Computed properties of Ga5Al2SbAs6 (R3m)

Ga5Al2SbAs6 was modelled from Ga5Al2PAs6 (R3m; itself made from GaAs by substitution) by replacing P by Sb.

The geometry is from PBEsol (VASP, 520 eV cutoff) under symmetry constraints. Single-point runs followed with the hybrid HSE03 (VASP). Values from the machine-learned potential SevenNet-0 follow a separate relaxation.

Computing times, on virtual CPUs of a shared server
Method | k-points | Work | Runs | Total CPU time
PBEsol (VASP) | 7×7×1 | 3 cells of 14 atoms, relaxed | 30 | 51 min
SCAN (VASP) | 7×7×1 | 3 cells of 14 atoms, fixed geometry | 17 | 2.6 h
HSE03 (VASP) | 4×4×1 | 2 cells of 14 atoms, fixed geometry | 2 | 2 h
This crystal was computed as one of a series. A total includes any relaxation, mostly from another method's geometry, and further runs for band edges, spin states, other properties or references, whose cells and meshes can differ.

The crystal is trigonal (R3m). Its primitive cell in POSCAR format:
Ga5Al2SbAs6
1.0
-2.029 3.5143 0
-4.058 0 0
2.029 1.1714 23.2354
Al Sb Ga As
2 1 5 6
Direct
0.7172 0.5656 0.8484
0.8572 0.2857 0.4285
0.035 0.93 0.895
0.9971 0.0057 0.0086
0.4306 0.1389 0.7083
0.1438 0.7123 0.5685
0.5706 0.8588 0.2882
0.2838 0.4323 0.1485
0.7524 0.4952 0.7428
0.4657 0.0685 0.6028
0.1791 0.6417 0.4626
0.8925 0.215 0.3226
0.6058 0.7884 0.1826
0.3191 0.3618 0.0427

Property | Method and value
Band gap (eV) | PBEsol gives 0.00, HSE03 gives 0.43
Formation energy (eV/atom) | PBEsol gives −0.284, SevenNet-0 gives −0.339
Volume per atom (Å³) | PBEsol gives 23.67, SevenNet-0 gives 24.60
Bulk modulus (GPa) | SevenNet-0 gives 55

It has no band gap in PBEsol.

At 0 K, SevenNet-0 finds no imaginary vibration in a supercell of 56 atoms.